Crystal record: YScS3 (C2/m)

This crystal was modelled from Sc2S3 (P-3m1) by replacing 50% of the Sc by Y in an ordered pattern.

Structure relaxed by r2SCAN+D3(BJ) in our DFT code. Relaxed separately: the hybrid HSE06+D3(BJ) (our DFT code) and rVV10 (our DFT code).

Computing times, on virtual CPUs of a shared AMD EPYC server
Method | k-points | One run
r2SCAN+D3(BJ) (our DFT code) | 7×7×7 | 1.8 min on 1 CPU
r2SCAN+D3(BJ) (GPAW) | 7×7×7 | not given
rVV10 (our DFT code) | 7×7×7 | 70 s on 1 CPU
r2SCAN+rVV10 (our DFT code) | 7×7×7 | 63 s on 1 CPU
DD-r2SCANH (our DFT code) | 4×4×4 | 78 s on 2 CPUs
HSE06+D3(BJ) (our DFT code) | 4×4×4 | 48 s on 2 CPUs
One run is the wall time to compute the 10-atom cell from scratch, at fixed geometry with those k-points, plus any analysis of its bands, orbitals and charges, which differs between methods. One run of DD-r2SCANH (our DFT code) leaves out the run for its permittivity. Semilocal runs correct the energies, forces and stresses of HSE06+D3(BJ) (our DFT code) for a coarse k-mesh, and a single run's time leaves them out.

The formation energy's elemental references include the S8 molecule. HSE06+D3(BJ) (our DFT code): In tests on layered crystals, this functional made a layer's own lattice about 1% too small, and put the layers about 3% too close. The HSE06+D3(BJ) k-mesh is coarse, which can put its gap about 0.05 eV off.

Monoclinic, C2/m (No. 12), with a = 19.066 Å, b = 3.865 Å, c = 6.717 Å, β = 110.5°
S 2a (0, 0, 0), 2d (0, 1/2, 1/2), 4i (0.1678, 0, 0.522), 4i (0.3386, 0, 0.025)
Y 4i (0.5998, 0, 0.267)
Sc 4i (0.0953, 0, 0.760)

Property | Method and value
Band gap (eV) | r2SCAN+D3(BJ) gives 2.07, HSE06+D3(BJ) gives 2.35, rVV10 gives 1.68
Formation energy (eV/atom) | r2SCAN+D3(BJ) gives −2.305, HSE06+D3(BJ) gives −2.326, rVV10 gives −2.091
Volume per atom (Å³) | r2SCAN+D3(BJ) gives 23.18, HSE06+D3(BJ) gives 22.06, rVV10 gives 23.62
Bulk modulus (GPa) | HSE06+D3(BJ) gives 45, rVV10 gives 39

In r2SCAN+D3(BJ) the gap is indirect; the valence edge is mainly S p; the conduction edge is mainly Sc d and Y d. The hybrid DD-r2SCANH in our DFT code disagrees on the band gap, giving 3.03 eV.

At 0 K, r2SCAN+D3(BJ) finds no imaginary vibration at the zone centre. Its r2SCAN+D3(BJ) energy of mixing from Sc2S3 and Y2S3 in the P-3m1 structure is +17 meV/atom.